Relaxed structures: Y4Ag2InGa

One point defect at a time was put into Y4Ag2InGa: Y vacancy (14-fold site); Ga-on-Y antisite (14-fold site). The perfect cell has 32 atoms. Its lattice was held, and the atoms relaxed.

A neutral Y vacancy (14-fold site) in Y4Ag2InGa (R-3m), 32-atom cell, relaxed in r2SCAN:
{"group": "R3m", "cell": {"a": 10.342, "c": 25.277}, "sites": [["Ag", "3a", 0, 0, 0.2656], ["Ag", "3a", 0, 0, 0.7545], ["Ag", "9b", 0.0109, 0.5054, 0.2527], ["Ag", "9b", 0.1698, 0.3397, 0.0742], ["Ga", "3a", 0, 0, 0.5052], ["Ga", "9b", 0.0174, 0.5087, 0.4993], ["In", "3a", 0, 0, 0.0075], ["In", "9b", 0.0014, 0.5007, 0.9975], ["Y", "3a", 0, 0, 0.3814], ["Y", "3a", 0, 0, 0.6218], ["Y", "3a", 0, 0, 0.8751], ["Y", "9b", 0.0078, 0.5039, 0.6201], ["Y", "9b", 0.0101, 0.505, 0.1301], ["Y", "9b", 0.0414, 0.5207, 0.8636], ["Y", "9b", 0.1689, 0.3377, 0.7159]]}

A neutral Y vacancy (14-fold site) in Y4Ag2InGa (R-3m), 32-atom cell, relaxed in PBEsol:
{"group": "R3m", "cell": {"a": 10.224, "c": 24.992}, "sites": [["Ag", "3a", 0, 0, 0.2667], ["Ag", "3a", 0, 0, 0.7614], ["Ag", "9b", 0.0002, 0.5001, 0.7401], ["Ag", "9b", 0.0171, 0.5085, 0.2506], ["Ga", "3a", 0, 0, 0.5079], ["Ga", "9b", 0.023, 0.5115, 0.4981], ["In", "3a", 0, 0, 0.0147], ["In", "9b", 0.0067, 0.5033, 0.9962], ["Y", "3a", 0, 0, 0.3828], ["Y", "3a", 0, 0, 0.6245], ["Y", "3a", 0, 0, 0.8791], ["Y", "9b", 0.0029, 0.5015, 0.3812], ["Y", "9b", 0.0112, 0.5056, 0.6197], ["Y", "9b", 0.0134, 0.5067, 0.1294], ["Y", "9b", 0.0441, 0.5221, 0.8628]]}

A neutral Ga-on-Y antisite (14-fold site) in Y4Ag2InGa (R-3m), 32-atom cell, relaxed in r2SCAN:
{"group": "R3m", "cell": {"a": 10.342, "c": 25.277}, "sites": [["Ag", "3a", 0, 0, 0.2638], ["Ag", "3a", 0, 0, 0.744], ["Ag", "9b", 0.002, 0.501, 0.2557], ["Ag", "9b", 0.1719, 0.3438, 0.0763], ["Ga", "3a", 0, 0, 0.1211], ["Ga", "3a", 0, 0, 0.5017], ["Ga", "9b", 0.0092, 0.5046, 0.5004], ["In", "3a", 0, 0, 0.0017], ["In", "9b", 0.1695, 0.339, 0.3328], ["Y", "3a", 0, 0, 0.3792], ["Y", "3a", 0, 0, 0.6176], ["Y", "3a", 0, 0, 0.8706], ["Y", "9b", 0.0034, 0.5017, 0.6213], ["Y", "9b", 0.0097, 0.5049, 0.1311], ["Y", "9b", 0.0397, 0.5199, 0.8653], ["Y", "9b", 0.1709, 0.3419, 0.7172]]}

A neutral Ga-on-Y antisite (14-fold site) in Y4Ag2InGa (R-3m), 32-atom cell, relaxed in PBEsol:
{"group": "R3m", "cell": {"a": 10.224, "c": 24.992}, "sites": [["Ag", "3a", 0, 0, 0.2583], ["Ag", "3a", 0, 0, 0.7407], ["Ag", "9b", 0.1672, 0.3344, 0.5896], ["Ag", "9b", 0.1736, 0.3472, 0.0778], ["Ga", "3a", 0, 0, 0.1254], ["Ga", "3a", 0, 0, 0.4992], ["Ga", "9b", 0.0033, 0.5017, 0.501], ["In", "3a", 0, 0, 0.9997], ["In", "9b", 0.1716, 0.3432, 0.3333], ["Y", "3a", 0, 0, 0.3766], ["Y", "3a", 0, 0, 0.616], ["Y", "3a", 0, 0, 0.8693], ["Y", "9b", 0.001, 0.5005, 0.6221], ["Y", "9b", 0.0061, 0.503, 0.1304], ["Y", "9b", 0.0287, 0.5143, 0.8668], ["Y", "9b", 0.1728, 0.3457, 0.7175]]}
